Magnetic moments of La3VO6 (Cmc21)

The starting structure is that of La3FeO6 (Cmc21), with Fe replaced by V.

Method
VASP relaxed the atoms and the lattice in PBE+U, with PBE PAW potentials (O, V_pv, La), a 520 eV cutoff, Gaussian smearing of 0.05 eV, U = 3.25 eV on V d and 3×3×4 k-points along the computed cell's own vectors. r2SCAN was run once at that geometry, with no U, from the same starting spins. The spins are collinear and spin–orbit coupling is left out, so no moment has an orbital part. An atom's moment is the part within a sphere round it, so the atoms' moments needn't add up to the cell's. In a test, such moments on V to Ni lay typically 0.2 to 0.4 μB from measured ordered moments. In a test, a search of spin orders like the one below ended with antiparallel spins for three in four known antiferromagnets, and with parallel ones for seven in eight ferromagnets.

Computing times, on virtual CPUs of a shared Intel Xeon server
Method | k-points | Work | Runs | Total CPU time
PBE+U (VASP) | 3×3×4 | 1 cell of 20 atoms, relaxed | 3 | 96 min
r2SCAN (VASP) | 3×3×4 | 1 cell of 20 atoms, fixed geometry | 1 | 60 min
A total includes any relaxation, mostly from another method's geometry, and further runs for band edges, spin states, other properties or references, whose cells and meshes can differ.

The PBE+U formation energy is against the pure elements, each relaxed by the same method but with no U on V. It includes the fitted corrections of Wang et al. (2021) that the Materials Project uses: −0.687 eV for each O and −1.700 eV for each V. In a test on known compounds, such values lay typically 0.05 eV per atom from measured enthalpies, and over 0.18 in one case of ten. It doesn't show whether the crystal is stable against other compounds.

Structure
The crystal is orthorhombic, Cmc21 (No. 36), with a = 9.466 Å, b = 11.902 Å, c = 5.775 Å. These and the sites are of the conventional cell, and the computed one has 20 atoms.

Element | Site | Position | Spin moment in PBE+U (μB) | Spin moment in r2SCAN (μB)
O | 8b | 0.1593, 0.0125, 0.3039 | 0.00 | 0.00
O | 8b | 0.3469, 0.2623, 0.3295 | 0.00 | 0.01
O | 4a | 0, 0.5465, 0.3537 | 0.00 | 0.00
O | 4a | 0, 0.2866, 0.3357 | 0.00 | 0.00
V | 4a | 0, 0.3075, 0.0016 | 1.85 | 1.78
La | 8b | 0.3048, 0.1074, 0.0382 | 0.01 | 0.02
La | 4a | 0, 0.1044, 0.5756 | 0.00 | 0.01

Results
Net spin moment of the 20-atom cell: PBE+U gives 4.00 μB, r2SCAN gives 4.00 μB
Formation energy: PBE+U gives −3.528 eV/atom
Volume: PBE+U gives 16.27 Å³ per atom

In PBE+U the state given has parallel spins, and a gap at the computed k-points. Its spins started with sizes of 3 μB on V. The crystal was first relaxed from a start with parallel spins, and one other pattern of signs was then tried at that geometry. The first state is the one given. The other had antiparallel spins that cancel, and lay within 1 meV per atom of V of it, above or below. So small a difference leaves the true order open. The relaxation kept the symmetry of the atoms and their starting spins. Any distortions of under 0.02 Å were then averaged out.